Relaxed structures: In4NPAs2

In In4NPAs2, one P atom in 4 was replaced by Si, Ge or Sb. All runs used one cell of 32 atoms, in which the atoms and the lattice relaxed.

In4NPAs2 (Pmm2), relaxed in HSE06:
{"group": "Pmm2", "cell": {"a": 4.073, "b": 8.216, "c": 5.728}, "sites": [["As", "2g", 0, 0.2677, 0.7517], ["In", "1a", 0, 0, 0.9875], ["In", "1b", 0, 0.5, 0.0643], ["In", "2h", 0.5, 0.2792, 0.47], ["N", "1d", 0.5, 0.5, 0.2533], ["P", "1c", 0.5, 0, 0.2516]]}

Si substituting for P in In4NPAs2 (Pmm2), 1 in 4, relaxed in r2SCAN:
{"group": "Fmm2", "cell": {"a": 16.271, "b": 16.476, "c": 11.525}, "sites": [["As", "16e", 0.1243, 0.1344, 0.2488], ["As", "16e", 0.1259, 0.1342, 0.7486], ["In", "8c", 0, 0.1387, 0.8886], ["In", "8c", 0, 0.1394, 0.3935], ["In", "8d", 0.1239, 0, 0.1328], ["In", "8d", 0.1261, 0, 0.632], ["In", "16e", 0.1249, 0.2496, 0.0918], ["In", "16e", 0.2494, 0.1393, 0.3904], ["N", "8b", 0.25, 0.25, 0.4979], ["N", "8c", 0, 0.2481, 0.9977], ["P", "4a", 0, 0, 0.9982], ["P", "8d", 0.2487, 0, 0.9995], ["Si", "4a", 0, 0, 0.4993]]}

Si substituting for P in In4NPAs2 (Pmm2), 1 in 4, relaxed in PBEsol:
{"group": "Fmm2", "cell": {"a": 16.201, "b": 16.396, "c": 11.49}, "sites": [["As", "16e", 0.1242, 0.1346, 0.2491], ["As", "16e", 0.1259, 0.1345, 0.7484], ["In", "8c", 0, 0.1384, 0.8886], ["In", "8c", 0, 0.1398, 0.3939], ["In", "8d", 0.1237, 0, 0.133], ["In", "8d", 0.1263, 0, 0.6319], ["In", "16e", 0.125, 0.2494, 0.0911], ["In", "16e", 0.2495, 0.1392, 0.3906], ["N", "8b", 0.25, 0.25, 0.4981], ["N", "8c", 0, 0.2478, 0.998], ["P", "4a", 0, 0, 0.9982], ["P", "8d", 0.2484, 0, 0.9996], ["Si", "4a", 0, 0, 0.4992]]}

Ge substituting for P in In4NPAs2 (Pmm2), 1 in 4, relaxed in r2SCAN:
{"group": "Fmm2", "cell": {"a": 16.253, "b": 16.521, "c": 11.537}, "sites": [["As", "16e", 0.1246, 0.1343, 0.2482], ["As", "16e", 0.1258, 0.1345, 0.7485], ["Ge", "4a", 0, 0, 0.4981], ["In", "8c", 0, 0.1382, 0.889], ["In", "8c", 0, 0.1412, 0.3923], ["In", "8d", 0.1239, 0, 0.133], ["In", "8d", 0.1275, 0, 0.6346], ["In", "16e", 0.125, 0.2494, 0.0918], ["In", "16e", 0.2494, 0.1395, 0.3906], ["N", "8b", 0.25, 0.25, 0.4978], ["N", "8c", 0, 0.2474, 0.9976], ["P", "4a", 0, 0, 0.9983], ["P", "8d", 0.2488, 0, 0.999]]}

Ge substituting for P in In4NPAs2 (Pmm2), 1 in 4, relaxed in PBEsol:
{"group": "Fmm2", "cell": {"a": 16.198, "b": 16.431, "c": 11.501}, "sites": [["As", "16e", 0.1245, 0.1345, 0.2488], ["As", "16e", 0.1258, 0.1348, 0.7484], ["Ge", "4a", 0, 0, 0.4984], ["In", "8c", 0, 0.1379, 0.8888], ["In", "8c", 0, 0.1417, 0.3926], ["In", "8d", 0.1237, 0, 0.133], ["In", "8d", 0.128, 0, 0.634], ["In", "16e", 0.125, 0.2492, 0.0911], ["In", "16e", 0.2495, 0.1394, 0.3908], ["N", "8b", 0.25, 0.25, 0.4981], ["N", "8c", 0, 0.2471, 0.9981], ["P", "4a", 0, 0, 0.9983], ["P", "8d", 0.2483, 0, 0.9991]]}

Sb substituting for P in In4NPAs2 (Pmm2), 1 in 4, relaxed in r2SCAN:
{"group": "Fmm2", "cell": {"a": 16.423, "b": 16.602, "c": 11.506}, "sites": [["As", "16e", 0.1259, 0.1355, 0.7507], ["As", "16e", 0.1266, 0.1346, 0.2471], ["In", "8c", 0, 0.136, 0.8896], ["In", "8c", 0, 0.1499, 0.3815], ["In", "8d", 0.1232, 0, 0.1326], ["In", "8d", 0.1347, 0, 0.6407], ["In", "16e", 0.1254, 0.2496, 0.0914], ["In", "16e", 0.2499, 0.1402, 0.3914], ["N", "8b", 0.25, 0.25, 0.4987], ["N", "8c", 0, 0.2456, 0.9977], ["P", "4a", 0, 0, 0.0003], ["P", "8d", 0.2467, 0, 0.9993], ["Sb", "4a", 0, 0, 0.4972]]}

Sb substituting for P in In4NPAs2 (Pmm2), 1 in 4, relaxed in PBEsol:
{"group": "Fmm2", "cell": {"a": 16.349, "b": 16.528, "c": 11.468}, "sites": [["As", "16e", 0.1258, 0.1358, 0.7504], ["As", "16e", 0.1267, 0.1349, 0.2473], ["In", "8c", 0, 0.1357, 0.8897], ["In", "8c", 0, 0.1503, 0.3815], ["In", "8d", 0.1232, 0, 0.1331], ["In", "8d", 0.1349, 0, 0.6407], ["In", "16e", 0.1254, 0.2495, 0.0906], ["In", "16e", 0.2499, 0.1401, 0.8917], ["N", "8b", 0.25, 0.25, 0.499], ["N", "8c", 0, 0.2453, 0.998], ["P", "4a", 0, 0, 0.0005], ["P", "8d", 0.2465, 0, 0.9991], ["Sb", "4a", 0, 0, 0.4968]]}

Sb substituting for P in In4NPAs2 (Pmm2), 1 in 4, relaxed in r2SCANh:
{"group": "Fmm2", "cell": {"a": 16.371, "b": 16.548, "c": 11.475}, "sites": [["As", "16e", 0.1259, 0.1355, 0.7507], ["As", "16e", 0.1266, 0.1347, 0.2471], ["In", "8c", 0, 0.1361, 0.8896], ["In", "8c", 0, 0.1498, 0.3815], ["In", "8d", 0.1232, 0, 0.1326], ["In", "8d", 0.1347, 0, 0.6407], ["In", "16e", 0.1254, 0.2496, 0.0914], ["In", "16e", 0.2499, 0.1402, 0.3914], ["N", "8b", 0.25, 0.25, 0.4987], ["N", "8c", 0, 0.2457, 0.9976], ["P", "4a", 0, 0, 0.0002], ["P", "8d", 0.2467, 0, 0.9993], ["Sb", "4a", 0, 0, 0.4973]]}

Sb substituting for P in In4NPAs2 (Pmm2), 1 in 4, relaxed in HSE06:
{"group": "Fmm2", "cell": {"a": 16.396, "b": 16.57, "c": 11.508}, "sites": [["As", "16e", 0.1259, 0.1354, 0.7507], ["As", "16e", 0.1265, 0.1346, 0.2472], ["In", "8c", 0, 0.1361, 0.8897], ["In", "8c", 0, 0.15, 0.3817], ["In", "8d", 0.1232, 0, 0.1324], ["In", "8d", 0.1347, 0, 0.6403], ["In", "16e", 0.1255, 0.2496, 0.0916], ["In", "16e", 0.2499, 0.1403, 0.3914], ["N", "8b", 0.25, 0.25, 0.4986], ["N", "8c", 0, 0.2457, 0.9975], ["P", "4a", 0, 0, 0.0003], ["P", "8d", 0.2467, 0, 0.9992], ["Sb", "4a", 0, 0, 0.4971]]}
